Relaxed structures: ScF3

In ScF3, one Sc atom in 8 was replaced by Sn or Pb. All runs used one cell of 32 atoms, in which the atoms and the lattice relaxed.

ScF3 (Pm-3m), relaxed in r2SCAN+rVV10:
{"group": "Pm-3m", "cell": {"a": 4.021}, "sites": [["F", "3d", 0, 0, 0.5], ["Sc", "1a", 0, 0, 0]]}

Sn substituting for Sc in ScF3 (Pm-3m), 1 in 8, spin-polarized, relaxed in HSE06:
{"group": "R-3", "cell": {"a": 11.368, "c": 14.046}, "sites": [["F", "18f", 0.0087, 0.7712, 0.7415], ["F", "18f", 0.0102, 0.739, 0.24], ["F", "18f", 0.0476, 0.8773, 0.4127], ["F", "18f", 0.0812, 0.1671, 0.917], ["Sc", "3a", 0, 0, 0], ["Sc", "9d", 0, 0.5, 0.5], ["Sc", "9e", 0, 0.5, 0], ["Sn", "3b", 0, 0, 0.5]]}

Sn substituting for Sc in ScF3 (Pm-3m), 1 in 8, spin-polarized, relaxed in PBEsol:
{"group": "R-3", "cell": {"a": 11.307, "c": 13.982}, "sites": [["F", "18f", 0.0102, 0.237, 0.2401], ["F", "18f", 0.012, 0.273, 0.7382], ["F", "18f", 0.0437, 0.1702, 0.9123], ["F", "18f", 0.0829, 0.9157, 0.417], ["Sc", "3b", 0, 0, 0.5], ["Sc", "9d", 0, 0.5, 0.5], ["Sc", "9e", 0, 0.5, 0], ["Sn", "3a", 0, 0, 0]]}

Sn substituting for Sc in ScF3 (Pm-3m), 1 in 8, spin-polarized, relaxed in r2SCAN:
{"group": "R-3", "cell": {"a": 11.293, "c": 14.009}, "sites": [["F", "18f", 0.0107, 0.2342, 0.2395], ["F", "18f", 0.0131, 0.2763, 0.7374], ["F", "18f", 0.0402, 0.1697, 0.9122], ["F", "18f", 0.0812, 0.9137, 0.4172], ["Sc", "3b", 0, 0, 0.5], ["Sc", "9d", 0, 0.5, 0.5], ["Sc", "9e", 0, 0.5, 0], ["Sn", "3a", 0, 0, 0]]}

Sn substituting for Sc in ScF3 (Pm-3m), 1 in 8, spin-polarized, relaxed in r2SCAN+rVV10 (doubtful: this method may have relaxed the cell to another structure than the given one):
{"group": "R-3", "cell": {"a": 10.498, "c": 14.29}, "sites": [["F", "18f", 0.0021, 0.1934, 0.2484], ["F", "18f", 0.0058, 0.311, 0.7455], ["F", "18f", 0.0126, 0.1691, 0.9115], ["F", "18f", 0.0293, 0.8617, 0.4174], ["Sc", "3b", 0, 0, 0.5], ["Sc", "9d", 0, 0.5, 0.5], ["Sc", "9e", 0, 0.5, 0], ["Sn", "3a", 0, 0, 0]]}

Pb substituting for Sc in ScF3 (Pm-3m), 1 in 8, spin-polarized, relaxed in HSE06:
{"group": "R-3", "cell": {"a": 11.326, "c": 14.098}, "sites": [["F", "18f", 0.0108, 0.777, 0.7397], ["F", "18f", 0.0136, 0.7366, 0.2369], ["F", "18f", 0.0359, 0.863, 0.4096], ["F", "18f", 0.0812, 0.1675, 0.9172], ["Pb", "3b", 0, 0, 0.5], ["Sc", "3a", 0, 0, 0], ["Sc", "9d", 0, 0.5, 0.5], ["Sc", "9e", 0, 0.5, 0]]}

Pb substituting for Sc in ScF3 (Pm-3m), 1 in 8, spin-polarized, relaxed in PBEsol:
{"group": "R-3", "cell": {"a": 11.256, "c": 14.044}, "sites": [["F", "18f", 0.0118, 0.7793, 0.7387], ["F", "18f", 0.0151, 0.7358, 0.2355], ["F", "18f", 0.0313, 0.8583, 0.4087], ["F", "18f", 0.0816, 0.1676, 0.9173], ["Pb", "3b", 0, 0, 0.5], ["Sc", "3a", 0, 0, 0], ["Sc", "9d", 0, 0.5, 0.5], ["Sc", "9e", 0, 0.5, 0]]}

Pb substituting for Sc in ScF3 (Pm-3m), 1 in 8, spin-polarized, relaxed in r2SCAN:
{"group": "R-3", "cell": {"a": 11.233, "c": 14.088}, "sites": [["F", "18f", 0.0119, 0.2297, 0.2385], ["F", "18f", 0.016, 0.2827, 0.7348], ["F", "18f", 0.0282, 0.1723, 0.9084], ["F", "18f", 0.0796, 0.9117, 0.4175], ["Pb", "3a", 0, 0, 0], ["Sc", "3b", 0, 0, 0.5], ["Sc", "9d", 0, 0.5, 0.5], ["Sc", "9e", 0, 0.5, 0]]}

Pb substituting for Sc in ScF3 (Pm-3m), 1 in 8, spin-polarized, relaxed in r2SCAN+rVV10 (doubtful: this method may have relaxed the cell to another structure than the given one):
{"group": "R-3", "cell": {"a": 10.446, "c": 14.43}, "sites": [["F", "18f", 0.003, 0.8102, 0.7479], ["F", "18f", 0.004, 0.8329, 0.4071], ["F", "18f", 0.0096, 0.6955, 0.2428], ["F", "18f", 0.0308, 0.1682, 0.9178], ["Pb", "3b", 0, 0, 0.5], ["Sc", "3a", 0, 0, 0], ["Sc", "9d", 0, 0.5, 0.5], ["Sc", "9e", 0, 0.5, 0]]}
